Relaxed structures: ZrPdPtSi2

Superlattices of ZrPdPtSi2 and ZrPdPtGe2 were built with (110) interfaces. Each has n planes of Si and then n of Ge, and n was varied. Each stands free: its atoms and lattice relaxed, so the two kinds of layer share one in-plane lattice. The two pure crystals are given unstrained, in the same structure.

ZrPdPtSi2 (I-4m2), relaxed in BEEF-vdW (VASP):
{"group": "I-4m2", "cell": {"a": 3.992, "c": 10.195}, "sites": [["Pd", "2c", 0, 0.5, 0.25], ["Pt", "2d", 0, 0.5, 0.75], ["Si", "4e", 0, 0, 0.3887], ["Zr", "2a", 0, 0, 0]]}

ZrPdPtSi2 (I-4m2), relaxed in LDA (GPAW):
{"group": "I-4m2", "cell": {"a": 3.905, "c": 10.083}, "sites": [["Pd", "2c", 0, 0.5, 0.25], ["Pt", "2d", 0, 0.5, 0.75], ["Si", "4e", 0, 0, 0.3885], ["Zr", "2a", 0, 0, 0]]}

ZrPdPtSiGe (C222), 1 + 1 superlattice, relaxed in PBEsol (VASP):
{"group": "C222", "cell": {"a": 5.613, "b": 10.246, "c": 5.658}, "sites": [["Ge", "4g", 0, 0.3863, 0], ["Pd", "4k", 0.25, 0.25, 0.2551], ["Pt", "4k", 0.25, 0.25, 0.7413], ["Si", "4h", 0, 0.1115, 0.5], ["Zr", "2a", 0, 0, 0], ["Zr", "2c", 0, 0.5, 0.5]]}

ZrPdPtSiGe (C222), 1 + 1 superlattice, relaxed in BEEF-vdW (VASP):
{"group": "C222", "cell": {"a": 5.694, "b": 10.368, "c": 5.74}, "sites": [["Ge", "4g", 0, 0.3863, 0], ["Pd", "4k", 0.25, 0.25, 0.2553], ["Pt", "4k", 0.25, 0.25, 0.7398], ["Si", "4h", 0, 0.1105, 0.5], ["Zr", "2a", 0, 0, 0], ["Zr", "2c", 0, 0.5, 0.5]]}

ZrPdPtSiGe (C222), 1 + 1 superlattice, relaxed in LDA (GPAW):
{"group": "C222", "cell": {"a": 5.564, "b": 10.194, "c": 5.611}, "sites": [["Ge", "4g", 0, 0.3863, 0], ["Pd", "4k", 0.25, 0.25, 0.2548], ["Pt", "4k", 0.25, 0.25, 0.7415], ["Si", "4h", 0, 0.1112, 0.5], ["Zr", "2a", 0, 0, 0], ["Zr", "2c", 0, 0.5, 0.5]]}

ZrPdPtSiGe (C222), 2 + 2 superlattice, relaxed in r2SCAN (VASP):
{"group": "C222", "cell": {"a": 5.66, "b": 10.174, "c": 11.528}, "sites": [["Ge", "8l", 0.2494, 0.1345, 0.1276], ["Pd", "2a", 0, 0, 0], ["Pd", "2d", 0, 0, 0.5], ["Pd", "4j", 0, 0.5, 0.2579], ["Pt", "2b", 0, 0.5, 0], ["Pt", "2c", 0, 0.5, 0.5], ["Pt", "4i", 0, 0, 0.2593], ["Si", "8l", 0.2495, 0.3621, 0.6227], ["Zr", "4k", 0.25, 0.25, 0.3852], ["Zr", "4k", 0.25, 0.25, 0.8624]]}

ZrPdPtSiGe (C222), 2 + 2 superlattice, relaxed in PBEsol (VASP):
{"group": "C222", "cell": {"a": 5.607, "b": 10.21, "c": 11.384}, "sites": [["Ge", "8l", 0.2492, 0.1355, 0.1275], ["Pd", "2a", 0, 0, 0], ["Pd", "2d", 0, 0, 0.5], ["Pd", "4j", 0, 0.5, 0.2572], ["Pt", "2b", 0, 0.5, 0], ["Pt", "2c", 0, 0.5, 0.5], ["Pt", "4i", 0, 0, 0.2589], ["Si", "8l", 0.2492, 0.3615, 0.6228], ["Zr", "4k", 0.25, 0.25, 0.3823], ["Zr", "4k", 0.25, 0.25, 0.8664]]}

ZrPdPtGe2 (I-4m2), unstable to distortion according to a learned potential, relaxed in PBEsol (VASP):
{"group": "I-4m2", "cell": {"a": 4.016, "c": 10.434}, "sites": [["Ge", "4e", 0, 0, 0.3873], ["Pd", "2c", 0, 0.5, 0.25], ["Pt", "2d", 0, 0.5, 0.75], ["Zr", "2a", 0, 0, 0]]}

ZrPdPtGe2 (I-4m2), unstable to distortion according to a learned potential, relaxed in BEEF-vdW (VASP):
{"group": "I-4m2", "cell": {"a": 4.085, "c": 10.582}, "sites": [["Ge", "4e", 0, 0, 0.3874], ["Pd", "2c", 0, 0.5, 0.25], ["Pt", "2d", 0, 0.5, 0.75], ["Zr", "2a", 0, 0, 0]]}
